Crystal record: K2ScRuO6 (Fm-3m)

This crystal was built from K2LaRuO6 (Fm-3m) by replacing La by Sc.

How was it computed?
The geometry is from r2SCAN (VASP, 520 eV cutoff) under symmetry constraints. Values from the machine-learned potential PET-OMAD-S follow a separate relaxation.

Computing times, on virtual CPUs of a shared AMD EPYC server
Method | k-points | One run
r2SCAN (VASP) | 6×6×6 | not given
r2SCAN+rVV10 (VASP) | 6×6×6 | not given
PET-OMAD-S | n/a | under 1 s on 1 CPU
PBEsol+DMFT (w2dynamics) | 10×10×10 | 13 min on 8 CPUs
One run is the wall time to compute the 10-atom cell from scratch, at fixed geometry with those k-points, plus any analysis of its bands, orbitals and charges, which differs between methods. DMFT's k-points and times are for primitive cells, which can have fewer atoms, and one run covers its bands and all the iterations of its loop.

The thermal expansion is from quasi-harmonic theory to first order, for the perfect crystal. Against 74 measured crystals, r2SCAN's mean coefficient was typically 10% off, and one time in ten 30% or more. PBEsol's was no worse, at 9% and 21%. The phonons were computed in supercells, with k-meshes of their own and a smearing of 0.3 eV. The learned potential's expansion is only a rough guide: typically 10% off PBEsol's, and at times a third or more. A metal's electrons add a small part, which the learned potential leaves out. The heat capacity is that of harmonic phonons and any free electrons at the static lattice, with the work of expansion. Against 65 measured crystals, the heat capacity in r2SCAN or PBEsol was typically 1.5% off, and one time in ten 5% or more.

What does the calculation predict?
Formation energy (eV/atom): r2SCAN gives −1.970
Volume per atom (Å³): r2SCAN gives 12.64, PET-OMAD-S gives 12.43
Mean linear thermal expansion coefficient at 300 K (10⁻⁶/K): r2SCAN gives 8.19, PET-OMAD-S gives 7.34
Heat capacity at constant pressure at 300 K (J/(K·mol of atoms)): r2SCAN gives 20.3, PET-OMAD-S gives 20.2

It has no band gap in r2SCAN, and the states at the Fermi level are mainly Ru d and O p. The hybrid HSE06 in the program VASP has no result, as it failed a test of convergence. The hybrid sX-LDA in the program VASP has no result, as it failed a test of convergence. Dynamical mean-field theory (PBEsol+DMFT in w2dynamics; U = 4.8 eV and J = 0.62 eV on Ru d; a static U of 8 eV on O p) describes the paramagnet at 600 K. Such results depend on U and J, and some true Mott insulators stay metals. The paramagnet is a Fermi liquid. It has a mass enhancement of 1.2 and no large unscreened d moment.

What is known of its stability?
At 0 K, r2SCAN finds no imaginary vibration at the zone centre.

Where are the atoms?
The crystal is cubic (Fm-3m). Its primitive cell in JSON:
{"lattice_angstrom": [[0.0, 3.9835, 3.9835], [3.9835, 0.0, 3.9835], [3.9835, 3.9835, 0.0]], "species": ["O", "O", "O", "O", "O", "O", "K", "K", "Ru", "Sc"], "fractional": [[0.7363, 0.2637, 0.2637], [0.2637, 0.7363, 0.7363], [0.2637, 0.7363, 0.2637], [0.7363, 0.2637, 0.7363], [0.2637, 0.2637, 0.7363], [0.7363, 0.7363, 0.2637], [0.25, 0.25, 0.25], [0.75, 0.75, 0.75], [0.5, 0.5, 0.5], [0.0, 0.0, 0.0]]}